Relaxed structures: MnCoNi2

Films of MnCoNi2 with (110) faces were cut to different thicknesses. Each has the bulk's composition, and bare surfaces. The in-plane lattice was held at the bulk's, and all atoms relaxed.

The (110) surface of MnCoNi2 (F-43m), 4.0 Å film, spin-polarized, relaxed in PBEsol (Quantum ESPRESSO):
8
Lattice="5.5944 0 0 0 3.9559 0 0 0 14.9778" pbc="T T F"
Mn 2.809 1.978 6.248
Ni 0.015 1.978 6.515
Co 1.26 0 6.703
Ni 4.307 0 6.655
Ni 1.51 1.978 8.323
Co 4.057 1.978 8.275
Ni 2.813 0 8.463
Mn 0.012 0 8.73

The (110) surface of MnCoNi2 (F-43m), 5.9 Å film, spin-polarized, relaxed in PBEsol (Quantum ESPRESSO):
12
Lattice="5.5944 0 0 0 3.9559 0 0 0 16.9555" pbc="T T F"
Mn 2.816 1.978 6.377
Co 1.328 0 6.612
Ni 4.234 0 6.553
Ni 0.016 1.978 6.565
Ni 2.796 0 8.478
Mn 5.58 0 8.478
Ni 1.482 1.978 8.478
Co 4.123 1.978 8.478
Co 1.328 0 10.344
Ni 4.234 0 10.402
Ni 0.016 1.978 10.39
Mn 2.816 1.978 10.578

The (110) surface of MnCoNi2 (F-43m), 7.9 Å film, spin-polarized, relaxed in PBEsol (Quantum ESPRESSO):
16
Lattice="5.5944 0 0 0 3.9559 0 0 0 18.9333" pbc="T T F"
Mn 2.806 1.978 6.168
Ni 5.591 1.978 6.466
Ni 4.181 0 6.647
Co 1.355 0 6.673
Ni 1.503 1.978 8.274
Co 4.127 1.978 8.294
Mn 0.008 0 8.585
Ni 2.808 0 8.651
Ni 0.01 1.978 10.282
Mn 2.805 1.978 10.348
Co 1.329 0 10.639
Ni 4.301 0 10.659
Ni 1.384 1.978 12.286
Co 4.152 1.978 12.26
Ni 2.794 0 12.467
Mn 0.008 0 12.765
